Relaxed structures: Ti6NO

One point defect at a time was put into Ti6NO: N vacancy; Ti vacancy. The perfect cell has 32 atoms. Its lattice was held, and the atoms relaxed.

Ti6NO (R-3), relaxed in r2SCAN+rVV10:
{"group": "R-3", "cell": {"a": 5.111, "c": 14.408}, "sites": [["N", "3b", 0, 0, 0.5], ["O", "3a", 0, 0, 0], ["Ti", "18f", 0.0025, 0.657, 0.2495]]}

A neutral N vacancy in Ti6NO (R-3), 32-atom cell, relaxed in r2SCAN:
{"group": "R-3", "cell": {"a": 10.248, "c": 14.438}, "sites": [["N", "9d", 0, 0.5, 0.5], ["O", "3a", 0, 0, 0], ["O", "9e", 0, 0.5, 0], ["Ti", "18f", 0.0002, 0.1727, 0.7516], ["Ti", "18f", 0.0002, 0.3281, 0.249], ["Ti", "18f", 0.0018, 0.1672, 0.4199], ["Ti", "18f", 0.0074, 0.8391, 0.916]]}

A neutral N vacancy in Ti6NO (R-3), 32-atom cell, relaxed in PBEsol:
{"group": "R-3", "cell": {"a": 10.157, "c": 14.345}, "sites": [["N", "9d", 0, 0.5, 0.5], ["O", "3a", 0, 0, 0], ["O", "9e", 0, 0.5, 0], ["Ti", "18f", 0.0002, 0.3287, 0.2492], ["Ti", "18f", 0.0004, 0.1726, 0.7513], ["Ti", "18f", 0.0019, 0.1673, 0.4199], ["Ti", "18f", 0.0062, 0.8383, 0.916]]}

A neutral N vacancy in Ti6NO (R-3), 32-atom cell, relaxed in r2SCAN+rVV10:
{"group": "R-3", "cell": {"a": 10.223, "c": 14.408}, "sites": [["N", "9d", 0, 0.5, 0.5], ["O", "3a", 0, 0, 0], ["O", "9e", 0, 0.5, 0], ["Ti", "18f", 0.0001, 0.1724, 0.7516], ["Ti", "18f", 0.0002, 0.3284, 0.2491], ["Ti", "18f", 0.0017, 0.1672, 0.4199], ["Ti", "18f", 0.007, 0.8388, 0.916]]}

A neutral Ti vacancy in Ti6NO (R-3), 32-atom cell, relaxed in r2SCAN:
31
Lattice="-5.1242 2.9584 -4.8125 5.1242 2.9584 -4.8125 0 -5.9169 -4.8125" pbc="T T T"
Ti 0.885 -1.518 -10.864
Ti -1.785 -0.007 -10.916
Ti 0.857 1.529 -10.83
O 0.02 -2.945 -9.644
O -2.506 1.383 -9.589
O 2.533 1.504 -9.61
Ti 1.642 -3.061 -8.417
Ti -3.495 -2.977 -8.421
Ti 4.278 -1.465 -8.405
Ti -3.498 0.004 -8.387
Ti 1.639 0.094 -8.393
Ti -0.818 1.4 -8.362
Ti 1.785 3.011 -8.413
Ti -0.897 4.468 -8.403
N -2.518 -4.343 -7.252
N 0.02 -0.048 -7.217
N 5.096 0.012 -7.215
Ti -1.634 -0.069 -6.052
Ti 3.437 3.041 -6.052
Ti 0.864 -4.467 -6.032
Ti -1.775 -2.966 -5.962
Ti 0.871 -1.423 -6.006
Ti 3.46 -0.066 -5.998
Ti -4.326 1.473 -6.026
Ti 0.893 1.482 -6.022
Ti -1.664 3.034 -6.01
O 5.089 2.954 -4.816
Ti -0.876 -1.52 -3.617
Ti 1.787 -0.025 -3.607
Ti -0.842 1.53 -3.629
N 2.528 1.452 -2.42

A neutral Ti vacancy in Ti6NO (R-3), 32-atom cell, relaxed in PBEsol:
31
Lattice="-5.0786 2.9321 -4.7816 5.0786 2.9321 -4.7816 0 -5.8643 -4.7816" pbc="T T T"
Ti 0.878 -1.496 -10.777
Ti -1.763 -0.009 -10.836
Ti 0.848 1.516 -10.756
O 0.013 -2.908 -9.575
O -2.496 1.388 -9.535
O 2.518 1.492 -9.549
Ti 1.635 -3.028 -8.368
Ti -3.457 -2.945 -8.361
Ti 4.239 -1.452 -8.352
Ti 1.761 2.984 -8.358
Ti -0.882 4.419 -8.352
Ti -3.456 -0.003 -8.341
Ti 1.637 0.086 -8.337
Ti -0.819 1.371 -8.321
N -2.507 -4.32 -7.197
N 0.012 -0.062 -7.18
N 5.056 0.012 -7.17
Ti 0.855 -4.428 -5.995
Ti 0.866 -1.421 -5.978
Ti -1.626 -0.06 -6.011
Ti 3.425 -0.06 -5.963
Ti -4.277 1.461 -5.985
Ti 0.876 1.469 -5.985
Ti -1.653 3 -5.968
Ti 3.402 3.008 -6.005
Ti -1.751 -2.934 -5.934
O 5.049 2.928 -4.784
Ti -0.86 -1.496 -3.591
Ti 1.762 -0.027 -3.586
Ti -0.846 1.534 -3.601
N 2.512 1.437 -2.405

A neutral Ti vacancy in Ti6NO (R-3), 32-atom cell, relaxed in r2SCAN+rVV10:
31
Lattice="-5.1113 2.951 -4.8026 5.1113 2.951 -4.8026 0 -5.902 -4.8026" pbc="T T T"
Ti -1.777 -0.007 -10.89
Ti 0.88 -1.51 -10.842
Ti 0.853 1.523 -10.808
O 0.018 -2.933 -9.622
O -2.501 1.381 -9.57
O 2.527 1.499 -9.591
Ti -3.482 -2.966 -8.403
Ti 1.639 -3.048 -8.4
Ti 4.266 -1.462 -8.388
Ti -3.485 0.001 -8.372
Ti 1.637 0.088 -8.376
Ti 1.779 3.002 -8.397
Ti -0.893 4.454 -8.386
Ti -0.816 1.397 -8.347
N -2.512 -4.334 -7.237
N 0.016 -0.053 -7.204
N 5.085 0.012 -7.2
Ti 0.86 -4.454 -6.018
Ti -1.767 -2.957 -5.953
Ti 0.867 -1.425 -5.993
Ti -1.634 -0.067 -6.039
Ti 3.45 -0.064 -5.986
Ti -4.311 1.47 -6.013
Ti 0.89 1.479 -6.01
Ti -1.661 3.025 -5.994
Ti 3.427 3.03 -6.037
O 5.078 2.945 -4.805
Ti -0.873 -1.514 -3.611
Ti 1.78 -0.025 -3.599
Ti -0.839 1.525 -3.622
N 2.522 1.449 -2.415
